Relaxed structures: La2LuAlO6

In La2LuAlO6, every Al atom was replaced by Sc or In. Each began in the structure of La2LuAlO6, and the atoms and the lattice relaxed within its symmetry.

La2LuAlO6 (R3), relaxed in r2SCAN (VASP):
{"group": "R3", "cell": {"a": 5.635, "c": 15.145}, "sites": [["Al", "3a", 0, 0, 0.8446], ["La", "3a", 0, 0, 0.3663], ["La", "3a", 0, 0, 0.6234], ["Lu", "3a", 0, 0, 0.1482], ["O", "9b", 0.0084, 0.2781, 0.7614], ["O", "9b", 0.0102, 0.6046, 0.5777]]}

La2LuAlO6 (R3), relaxed in PBE+rVV10L (VASP):
{"group": "R3", "cell": {"a": 5.662, "c": 15.142}, "sites": [["Al", "3a", 0, 0, 0.155], ["La", "3a", 0, 0, 0.3764], ["La", "3a", 0, 0, 0.6339], ["Lu", "3a", 0, 0, 0.8525], ["O", "9b", 0.0631, 0.388, 0.9058], ["O", "9b", 0.0707, 0.7283, 0.755]]}

La2LuInO6 (R3), relaxed in PBE (GPAW):
{"group": "R3", "cell": {"a": 5.903, "c": 15.57}, "sites": [["In", "3a", 0, 0, 0.8509], ["La", "3a", 0, 0, 0.3677], ["La", "3a", 0, 0, 0.6326], ["Lu", "3a", 0, 0, 0.148], ["O", "9b", 0.0234, 0.3028, 0.7538], ["O", "9b", 0.0559, 0.6965, 0.9131]]}

La2LuInO6 (R3), relaxed in PBE+rVV10L (VASP):
{"group": "R3", "cell": {"a": 5.893, "c": 15.429}, "sites": [["In", "3a", 0, 0, 0.1484], ["La", "3a", 0, 0, 0.3679], ["La", "3a", 0, 0, 0.6319], ["Lu", "3a", 0, 0, 0.8527], ["O", "9b", 0.0271, 0.6367, 0.4197], ["O", "9b", 0.0546, 0.3643, 0.9133]]}
